Crystal record: Ba2AgAu (P3m1)

Ba2AgAu was modelled from Ba2MgAu (P3m1) by replacing Mg by Ag.

Method
r2SCAN: meta-GGA DFT (our DFT code), gave the structure
PBEsol: plane-wave DFT (our DFT code), relaxed for itself
MACE-MPA-0: machine-learned potential, relaxed for itself

Computing times, on virtual CPUs of a shared AMD EPYC server
Method | k-points | One run
r2SCAN (our DFT code) | 9×9×4 | 53 s on 1 CPU
PBEsol (our DFT code) | 9×9×4 | 46 s on 1 CPU
rSCAN (GPAW) | 9×9×4 | not given
HSE06 (our DFT code) | 9×9×4 | 1.9 min on 6 CPUs
MACE-MPA-0 | n/a | under 1 s on 1 CPU
One run is the wall time to compute the 4-atom cell from scratch, at fixed geometry with those k-points, plus any analysis of its bands, orbitals and charges, which differs between methods.

Structure
data_Ba2AgAu
_symmetry_space_group_name_H-M 'P3m1'
_symmetry_Int_Tables_number 156
_cell_length_a 4.785
_cell_length_b 4.785
_cell_length_c 8.808
_cell_angle_alpha 90
_cell_angle_beta 90
_cell_angle_gamma 120
loop_
_atom_site_label
_atom_site_fract_x
_atom_site_fract_y
_atom_site_fract_z
Ag1 0.6667 0.3333 0.7247
Ba1 0 0 0.9799
Ba2 0.3333 0.6667 0.4465
Au1 0 0 0.6264

Stability
At 0 K, PBEsol finds no imaginary vibration at the zone centre.

Properties
Formation energy (eV/atom): r2SCAN gives −0.343, PBEsol gives −0.257, MACE-MPA-0 gives −0.315
Volume per atom (Å³): r2SCAN gives 43.66, PBEsol gives 41.09, MACE-MPA-0 gives 45.67
Bulk modulus (GPa): PBEsol gives 15, MACE-MPA-0 gives 11
Shear modulus (GPa): PBEsol gives 5, MACE-MPA-0 gives 5
Debye temperature from elasticity (K): PBEsol gives 91, MACE-MPA-0 gives 91
Highest TO phonon at Γ (cm⁻¹): PBEsol gives 104, MACE-MPA-0 gives 90

It has no band gap in r2SCAN. It has none in HSE06 either.